Relaxed structures: AgCuAu3Sn3

Biaxial strain was applied to AgCuAu3Sn3 in the (10-10) plane. Positive strain is tensile. The atoms and the rest of the lattice relaxed, so that the only stress is the imposed one.

AgCuAu3Sn3 (P3m1), relaxed in PBEsol (VASP):
{"group": "P3m1", "cell": {"a": 4.199, "c": 10.841}, "sites": [["Ag", "1b", "1/3", "2/3", 0.63], ["Au", "1a", 0, 0, 0.2404], ["Au", "1a", 0, 0, 0.5042], ["Au", "1a", 0, 0, 0.7572], ["Cu", "1a", 0, 0, 0.999], ["Sn", "1b", "1/3", "2/3", 0.1084], ["Sn", "1c", "2/3", "1/3", 0.3798], ["Sn", "1c", "2/3", "1/3", 0.8811]]}

AgCuAu3Sn3 (P3m1), -3% biaxial strain in the (10-10) plane, relaxed in r2SCAN (VASP):
{"group": "Cm", "cell": {"a": 7.691, "b": 4.101, "c": 10.629, "beta": 90.35}, "sites": [["Ag", "2a", 0.318, 0, 0.3702], ["Au", "2a", 0.0039, 0, 0.7598], ["Au", "2a", 0.4973, 0.5, 0.242], ["Au", "2a", 0.4986, 0.5, 0.4967], ["Cu", "2a", 0.0008, 0, 0.0009], ["Sn", "2a", 0.1774, 0.5, 0.1188], ["Sn", "2a", 0.1798, 0.5, 0.6195], ["Sn", "2a", 0.3243, 0, 0.892]]}

AgCuAu3Sn3 (P3m1), -3% biaxial strain in the (10-10) plane, relaxed in PBEsol (VASP):
{"group": "Cm", "cell": {"a": 7.653, "b": 4.073, "c": 10.516, "beta": 90.41}, "sites": [["Ag", "2a", 0.3177, 0, 0.3702], ["Au", "2a", 0.0035, 0, 0.7592], ["Au", "2a", 0.4974, 0.5, 0.2426], ["Au", "2a", 0.4987, 0.5, 0.4966], ["Cu", "2a", 0.0007, 0, 0.0009], ["Sn", "2a", 0.1776, 0.5, 0.1211], ["Sn", "2a", 0.1803, 0.5, 0.6183], ["Sn", "2a", 0.324, 0, 0.8911]]}

AgCuAu3Sn3 (P3m1), -1.5% biaxial strain in the (10-10) plane, relaxed in r2SCAN (VASP):
{"group": "Cm", "cell": {"a": 7.494, "b": 4.165, "c": 10.794, "beta": 90.2}, "sites": [["Ag", "2a", 0.3256, 0, 0.37], ["Au", "2a", 0.002, 0, 0.76], ["Au", "2a", 0.4986, 0.5, 0.2422], ["Au", "2a", 0.4993, 0.5, 0.4963], ["Cu", "2a", 0.0004, 0, 0.001], ["Sn", "2a", 0.1719, 0.5, 0.1176], ["Sn", "2a", 0.1731, 0.5, 0.6205], ["Sn", "2a", 0.3292, 0, 0.8924]]}

AgCuAu3Sn3 (P3m1), -1.5% biaxial strain in the (10-10) plane, relaxed in PBEsol (VASP):
{"group": "Cm", "cell": {"a": 7.449, "b": 4.136, "c": 10.679, "beta": 90.2}, "sites": [["Ag", "2a", 0.3254, 0, 0.3702], ["Au", "2a", 0.0019, 0, 0.7593], ["Au", "2a", 0.4986, 0.5, 0.2428], ["Au", "2a", 0.4993, 0.5, 0.4963], ["Cu", "2a", 0.0005, 0, 0.0009], ["Sn", "2a", 0.172, 0.5, 0.1196], ["Sn", "2a", 0.1734, 0.5, 0.6193], ["Sn", "2a", 0.329, 0, 0.8915]]}

AgCuAu3Sn3 (P3m1), +1.5% biaxial strain in the (10-10) plane, relaxed in r2SCAN (VASP):
{"group": "Cm", "cell": {"a": 7.152, "b": 4.292, "c": 11.123, "beta": 90.24}, "sites": [["Ag", "2a", 0.1579, 0.5, 0.3696], ["Au", "2a", 0.0023, 0, 0.7608], ["Au", "2a", 0.4982, 0.5, 0.242], ["Au", "2a", 0.4992, 0.5, 0.4955], ["Cu", "2a", 0.0006, 0, 0.001], ["Sn", "2a", 0.1625, 0.5, 0.8927], ["Sn", "2a", 0.3389, 0, 0.1169], ["Sn", "2a", 0.3405, 0, 0.6215]]}

AgCuAu3Sn3 (P3m1), +1.5% biaxial strain in the (10-10) plane, relaxed in PBEsol (VASP):
{"group": "Cm", "cell": {"a": 7.093, "b": 4.262, "c": 11.004, "beta": 90.23}, "sites": [["Ag", "2a", 0.1578, 0.5, 0.3698], ["Au", "2a", 0.002, 0, 0.7599], ["Au", "2a", 0.4983, 0.5, 0.2429], ["Au", "2a", 0.4993, 0.5, 0.4954], ["Cu", "2a", 0.0005, 0, 0.0012], ["Sn", "2a", 0.1621, 0.5, 0.8916], ["Sn", "2a", 0.3391, 0, 0.119], ["Sn", "2a", 0.3409, 0, 0.6203]]}

AgCuAu3Sn3 (P3m1), +3% biaxial strain in the (10-10) plane, relaxed in r2SCAN (VASP):
{"group": "Cm", "cell": {"a": 6.98, "b": 4.355, "c": 11.287, "beta": 90.39}, "sites": [["Ag", "2a", 0.1485, 0.5, 0.3694], ["Au", "2a", 0.0044, 0, 0.7611], ["Au", "2a", 0.4968, 0.5, 0.242], ["Au", "2a", 0.4982, 0.5, 0.4951], ["Cu", "2a", 0.0013, 0, 0.0014], ["Sn", "2a", 0.1574, 0.5, 0.8921], ["Sn", "2a", 0.3454, 0, 0.1182], ["Sn", "2a", 0.348, 0, 0.6209]]}

AgCuAu3Sn3 (P3m1), +3% biaxial strain in the (10-10) plane, relaxed in PBEsol (VASP):
{"group": "Cm", "cell": {"a": 6.916, "b": 4.325, "c": 11.166, "beta": 90.39}, "sites": [["Ag", "2a", 0.1482, 0.5, 0.3695], ["Au", "2a", 0.0039, 0, 0.7601], ["Au", "2a", 0.4969, 0.5, 0.243], ["Au", "2a", 0.4984, 0.5, 0.4949], ["Cu", "2a", 0.0011, 0, 0.0016], ["Sn", "2a", 0.1568, 0.5, 0.8912], ["Sn", "2a", 0.3459, 0, 0.1199], ["Sn", "2a", 0.3488, 0, 0.6199]]}

AgCuAu3Sn3 (P3m1), +3% biaxial strain in the (10-10) plane, other dimensions held, relaxed in r2SCAN (VASP):
{"group": "Cm", "cell": {"a": 7.323, "b": 4.355, "c": 11.287, "beta": 90.0}, "sites": [["Ag", "2a", 0.16, 0.5, 0.6304], ["Au", "2a", 0.0021, 0, 0.2386], ["Au", "2a", 0.4987, 0.5, 0.7579], ["Au", "2a", 0.4989, 0.5, 0.5053], ["Cu", "2a", 0.0006, 0, 0.9987], ["Sn", "2a", 0.164, 0.5, 0.1079], ["Sn", "2a", 0.3376, 0, 0.8824], ["Sn", "2a", 0.3381, 0, 0.3788]]}

AgCuAu3Sn3 (P3m1), +3% biaxial strain in the (10-10) plane, other dimensions held, relaxed in PBEsol (VASP):
{"group": "Cm", "cell": {"a": 7.272, "b": 4.325, "c": 11.166, "beta": 90.0}, "sites": [["Ag", "2a", 0.1603, 0.5, 0.6301], ["Au", "2a", 0.0019, 0, 0.2398], ["Au", "2a", 0.4988, 0.5, 0.7568], ["Au", "2a", 0.4992, 0.5, 0.5053], ["Cu", "2a", 0.0005, 0, 0.9985], ["Sn", "2a", 0.1638, 0.5, 0.1094], ["Sn", "2a", 0.3374, 0, 0.8797], ["Sn", "2a", 0.3382, 0, 0.3804]]}
